Relaxed structures: TiN

A uniaxial stress strained TiN along [001]. Positive strain is tensile. The atoms and the rest of the lattice relaxed, so that the only stress is the imposed one.

TiN (Fm-3m), +1.2% uniaxial strain along [001], relaxed in PBEsol (our DFT code):
{"group": "I4/mmm", "cell": {"a": 2.967, "c": 4.254}, "sites": [["N", "2b", 0, 0, 0.5], ["Ti", "2a", 0, 0, 0]]}

TiN (Fm-3m), +1.2% uniaxial strain along [001], relaxed in PBE (VASP):
{"group": "I4/mmm", "cell": {"a": 2.999, "c": 4.3}, "sites": [["N", "2b", 0, 0, 0.5], ["Ti", "2a", 0, 0, 0]]}

TiN (Fm-3m), +1.2% uniaxial strain along [001], relaxed in r2SCAN (our DFT code):
{"group": "I4/mmm", "cell": {"a": 2.987, "c": 4.283}, "sites": [["N", "2b", 0, 0, 0.5], ["Ti", "2a", 0, 0, 0]]}

TiN (Fm-3m), +2.4% uniaxial strain along [001], relaxed in PBEsol (our DFT code):
{"group": "I4/mmm", "cell": {"a": 2.962, "c": 4.305}, "sites": [["N", "2b", 0, 0, 0.5], ["Ti", "2a", 0, 0, 0]]}

TiN (Fm-3m), +2.4% uniaxial strain along [001], relaxed in PBE (VASP):
{"group": "I4/mmm", "cell": {"a": 2.993, "c": 4.351}, "sites": [["N", "2b", 0, 0, 0.5], ["Ti", "2a", 0, 0, 0]]}

TiN (Fm-3m), +2.4% uniaxial strain along [001], relaxed in r2SCAN (our DFT code):
{"group": "I4/mmm", "cell": {"a": 2.981, "c": 4.334}, "sites": [["N", "2b", 0, 0, 0.5], ["Ti", "2a", 0, 0, 0]]}

TiN (Fm-3m), +3.6% uniaxial strain along [001], relaxed in PBEsol (our DFT code):
{"group": "I4/mmm", "cell": {"a": 2.956, "c": 4.355}, "sites": [["N", "2b", 0, 0, 0.5], ["Ti", "2a", 0, 0, 0]]}

TiN (Fm-3m), +3.6% uniaxial strain along [001], relaxed in PBE (VASP):
{"group": "I4/mmm", "cell": {"a": 2.987, "c": 4.402}, "sites": [["N", "2b", 0, 0, 0.5], ["Ti", "2a", 0, 0, 0]]}

TiN (Fm-3m), +3.6% uniaxial strain along [001], relaxed in r2SCAN (our DFT code):
{"group": "I4/mmm", "cell": {"a": 2.975, "c": 4.385}, "sites": [["N", "2b", 0, 0, 0.5], ["Ti", "2a", 0, 0, 0]]}

TiN (Fm-3m), +3.6% uniaxial strain along [001], other dimensions held, relaxed in PBEsol (our DFT code):
{"group": "I4/mmm", "cell": {"a": 2.973, "c": 4.355}, "sites": [["N", "2b", 0, 0, 0.5], ["Ti", "2a", 0, 0, 0]]}

TiN (Fm-3m), +3.6% uniaxial strain along [001], other dimensions held, relaxed in PBE (VASP):
{"group": "I4/mmm", "cell": {"a": 3.005, "c": 4.402}, "sites": [["N", "2b", 0, 0, 0.5], ["Ti", "2a", 0, 0, 0]]}

TiN (Fm-3m), +3.6% uniaxial strain along [001], other dimensions held, relaxed in r2SCAN (our DFT code):
{"group": "I4/mmm", "cell": {"a": 2.993, "c": 4.385}, "sites": [["N", "2b", 0, 0, 0.5], ["Ti", "2a", 0, 0, 0]]}
